Relaxed structures: Ca2AgCu4As3

One point defect at a time was put into Ca2AgCu4As3: Ca vacancy; As vacancy (4-fold site); Cu-on-As antisite (4-fold site). The perfect cell has 30 atoms. Its lattice was held, and the atoms relaxed.

Ca2AgCu4As3 (P-4m2), relaxed in PBEsol:
{"group": "P-4m2", "cell": {"a": 4.069, "c": 10.377}, "sites": [["Ag", "1c", 0.5, 0.5, 0.5], ["As", "1d", 0, 0, 0.5], ["As", "2g", 0, 0.5, 0.8663], ["Ca", "2g", 0, 0.5, 0.2399], ["Cu", "1a", 0, 0, 0], ["Cu", "1b", 0.5, 0.5, 0], ["Cu", "2g", 0, 0.5, 0.6432]]}

Ca2AgCu4As3 (P-4m2), relaxed in r2SCAN+D4:
{"group": "P-4m2", "cell": {"a": 4.099, "c": 10.364}, "sites": [["Ag", "1c", 0.5, 0.5, 0.5], ["As", "1d", 0, 0, 0.5], ["As", "2g", 0, 0.5, 0.8654], ["Ca", "2g", 0, 0.5, 0.2396], ["Cu", "1a", 0, 0, 0], ["Cu", "1b", 0.5, 0.5, 0], ["Cu", "2g", 0, 0.5, 0.6417]]}

A neutral Ca vacancy in Ca2AgCu4As3 (P-4m2), 30-atom cell, relaxed in r2SCAN:
29
Lattice="4.116 -4.116 0 -8.2321 -4.116 0 0 0 -10.4086" pbc="T T T"
Cu -4.106 -8.189 -10.386
Cu -6.127 -6.164 -10.372
Cu -2.105 -6.184 -10.372
Cu -4.127 -4.159 -10.386
Cu 0 -4.116 -10.392
Cu -2.058 -2.058 -10.397
As -6.174 -4.116 -9.027
As -2.072 -4.118 -9.019
As 2.072 -4.114 -9.019
Ca -4.14 -2.085 -7.959
Ca 0.024 -2.031 -7.959
Cu -6.174 -4.116 -6.707
Cu -2.082 -4.1 -6.691
Cu 2.082 -4.132 -6.691
Ag -6.148 -6.177 -5.221
Ag -2.084 -6.171 -5.221
As -4.125 -4.086 -5.207
As 0 -4.116 -5.218
Ag -2.058 -2.058 -5.172
As 0.009 -0.03 -5.207
Cu -4.116 -6.174 -3.745
Cu -0.022 -6.178 -3.732
Cu 0.022 -2.054 -3.732
Ca -6.174 -4.116 -2.479
Ca -2.061 -4.109 -2.473
Ca 2.061 -4.123 -2.473
As -4.116 -6.174 -1.411
As -0.016 -6.173 -1.387
As 0.016 -2.059 -1.387

A neutral Ca vacancy in Ca2AgCu4As3 (P-4m2), 30-atom cell, relaxed in PBEsol:
29
Lattice="4.0689 -4.0689 0 -8.1379 -4.0691 0 0 0 -10.3772" pbc="T T T"
Cu -4.052 -8.116 -10.364
Cu -6.078 -6.087 -10.354
Cu -2.06 -6.12 -10.354
Cu -4.086 -4.091 -10.364
Cu 0 -4.069 -10.356
Cu -2.034 -2.034 -10.363
As -6.103 -4.069 -8.995
As -2.058 -4.083 -8.999
As 2.058 -4.054 -8.999
Ca -4.087 -2.054 -7.921
Ca 0.018 -2.015 -7.921
Cu -6.103 -4.069 -6.691
Cu -2.055 -4.058 -6.685
Cu 2.055 -4.08 -6.685
Ag -6.084 -6.107 -5.196
Ag -2.054 -6.099 -5.196
As 0 -4.069 -5.201
As -4.078 -4.049 -5.194
Ag -2.034 -2.034 -5.167
As 0.009 -0.02 -5.194
Cu -4.069 -6.103 -3.711
Cu -0.015 -6.109 -3.706
Cu 0.015 -2.029 -3.706
Ca -6.103 -4.069 -2.486
Ca -2.038 -4.064 -2.474
Ca 2.038 -4.074 -2.474
As -4.069 -6.103 -1.388
As -0.01 -6.099 -1.377
As 0.01 -2.039 -1.377

A neutral Ca vacancy in Ca2AgCu4As3 (P-4m2), 30-atom cell, relaxed in r2SCAN+D4:
29
Lattice="4.0985 -4.0985 0 -8.197 -4.0985 0 0 0 -10.3643" pbc="T T T"
Cu -2.049 -2.049 -10.354
Cu -4.087 -8.157 -10.342
Cu -2.093 -6.158 -10.328
Cu -6.104 -6.138 -10.328
Cu -4.11 -4.139 -10.342
Cu 0 -4.099 -10.348
As -6.148 -4.099 -8.985
As -2.065 -4.102 -8.98
As 2.065 -4.095 -8.98
Ca -4.122 -2.074 -7.92
Ca 0.023 -2.024 -7.92
Cu -6.148 -4.099 -6.679
Cu -2.075 -4.082 -6.664
Cu 2.075 -4.115 -6.664
Ag -6.12 -6.151 -5.202
Ag -2.077 -6.144 -5.202
As -4.109 -4.071 -5.185
As 0 -4.099 -5.196
As 0.01 -0.028 -5.185
Ag -2.049 -2.049 -5.15
Cu -4.099 -6.148 -3.726
Cu -0.024 -6.15 -3.715
Cu 0.024 -2.047 -3.715
Ca -6.148 -4.099 -2.472
Ca -2.053 -4.091 -2.466
Ca 2.053 -4.106 -2.466
As -4.099 -6.148 -1.403
As -0.015 -6.146 -1.381
As 0.015 -2.051 -1.381

A neutral As vacancy (4-fold site) in Ca2AgCu4As3 (P-4m2), 30-atom cell, relaxed in r2SCAN:
{"group": "C222", "cell": {"a": 5.821, "b": 17.463, "c": 10.409}, "sites": [["Ag", "2c", 0, 0.5, 0.5], ["Ag", "4h", 0, 0.1538, 0.5], ["As", "4h", 0, 0.3338, 0.5], ["As", "4k", 0.25, 0.25, 0.8603], ["As", "8l", 0.25, 0.0831, 0.1333], ["Ca", "4k", 0.25, 0.25, 0.24], ["Ca", "8l", 0.2452, 0.0837, 0.7639], ["Cu", "2a", 0, 0, 0], ["Cu", "2b", 0, 0.5, 0], ["Cu", "4g", 0, 0.1689, 0], ["Cu", "4g", 0, 0.3306, 0], ["Cu", "4k", 0.25, 0.25, 0.6323], ["Cu", "8l", 0.2214, 0.4114, 0.3536]]}

A neutral As vacancy (4-fold site) in Ca2AgCu4As3 (P-4m2), 30-atom cell, relaxed in PBEsol:
{"group": "C222", "cell": {"a": 5.754, "b": 17.263, "c": 10.377}, "sites": [["Ag", "2c", 0, 0.5, 0.5], ["Ag", "4h", 0, 0.1553, 0.5], ["As", "4h", 0, 0.3344, 0.5], ["As", "4k", 0.25, 0.25, 0.8617], ["As", "8l", 0.2498, 0.0832, 0.1321], ["Ca", "4k", 0.25, 0.25, 0.2402], ["Ca", "8l", 0.2451, 0.0836, 0.7626], ["Cu", "2a", 0, 0, 0], ["Cu", "2b", 0, 0.5, 0], ["Cu", "4g", 0, 0.1686, 0], ["Cu", "4g", 0, 0.331, 0], ["Cu", "4k", 0.25, 0.25, 0.6349], ["Cu", "8l", 0.2244, 0.4121, 0.3523]]}

A neutral As vacancy (4-fold site) in Ca2AgCu4As3 (P-4m2), 30-atom cell, relaxed in r2SCAN+D4:
{"group": "C222", "cell": {"a": 5.796, "b": 17.389, "c": 10.364}, "sites": [["Ag", "2c", 0, 0.5, 0.5], ["Ag", "4h", 0, 0.1538, 0.5], ["As", "4h", 0, 0.3342, 0.5], ["As", "4k", 0.25, 0.25, 0.8602], ["As", "8l", 0.2497, 0.0831, 0.1332], ["Ca", "4k", 0.25, 0.25, 0.2406], ["Ca", "8l", 0.2454, 0.0837, 0.7635], ["Cu", "2a", 0, 0, 0], ["Cu", "2b", 0, 0.5, 0], ["Cu", "4g", 0, 0.169, 0], ["Cu", "4g", 0, 0.3306, 0], ["Cu", "4k", 0.25, 0.25, 0.6323], ["Cu", "8l", 0.2229, 0.4119, 0.3536]]}

A neutral Cu-on-As antisite (4-fold site) in Ca2AgCu4As3 (P-4m2), 30-atom cell, relaxed in r2SCAN:
{"group": "C222", "cell": {"a": 5.821, "b": 17.463, "c": 10.409}, "sites": [["Ag", "2c", 0, 0.5, 0.5], ["Ag", "4h", 0, 0.1586, 0.5], ["As", "4h", 0, 0.3307, 0.5], ["As", "4k", 0.25, 0.25, 0.8624], ["As", "8l", 0.2498, 0.4166, 0.1347], ["Ca", "4k", 0.25, 0.25, 0.2412], ["Ca", "8l", 0.2485, 0.0834, 0.7606], ["Cu", "2a", 0, 0, 0], ["Cu", "2b", 0, 0.5, 0], ["Cu", "2d", 0, 0, 0.5], ["Cu", "4g", 0, 0.1678, 0], ["Cu", "4g", 0, 0.3312, 0], ["Cu", "4k", 0.25, 0.25, 0.6365], ["Cu", "8l", 0.2382, 0.4155, 0.3583]]}

A neutral Cu-on-As antisite (4-fold site) in Ca2AgCu4As3 (P-4m2), 30-atom cell, relaxed in PBEsol:
{"group": "C222", "cell": {"a": 5.754, "b": 17.263, "c": 10.377}, "sites": [["Ag", "2c", 0, 0.5, 0.5], ["Ag", "4h", 0, 0.1589, 0.5], ["As", "4h", 0, 0.3316, 0.5], ["As", "4k", 0.25, 0.25, 0.8632], ["As", "8l", 0.2497, 0.4166, 0.1332], ["Ca", "4k", 0.25, 0.25, 0.2416], ["Ca", "8l", 0.2477, 0.0832, 0.7597], ["Cu", "2a", 0, 0, 0], ["Cu", "2b", 0, 0.5, 0], ["Cu", "2d", 0, 0, 0.5], ["Cu", "4g", 0, 0.1679, 0], ["Cu", "4g", 0, 0.3313, 0], ["Cu", "4k", 0.25, 0.25, 0.6381], ["Cu", "8l", 0.2389, 0.4156, 0.356]]}

A neutral Cu-on-As antisite (4-fold site) in Ca2AgCu4As3 (P-4m2), 30-atom cell, relaxed in r2SCAN+D4:
{"group": "C222", "cell": {"a": 5.796, "b": 17.389, "c": 10.364}, "sites": [["Ag", "2c", 0, 0.5, 0.5], ["Ag", "4h", 0, 0.1589, 0.5], ["As", "4h", 0, 0.3309, 0.5], ["As", "4k", 0.25, 0.25, 0.8625], ["As", "8l", 0.2498, 0.4167, 0.1348], ["Ca", "4k", 0.25, 0.25, 0.2412], ["Ca", "8l", 0.2486, 0.0834, 0.7603], ["Cu", "2a", 0, 0, 0], ["Cu", "2b", 0, 0.5, 0], ["Cu", "2d", 0, 0, 0.5], ["Cu", "4g", 0, 0.1677, 0], ["Cu", "4g", 0, 0.3314, 0], ["Cu", "4k", 0.25, 0.25, 0.6369], ["Cu", "8l", 0.2388, 0.4156, 0.3582]]}
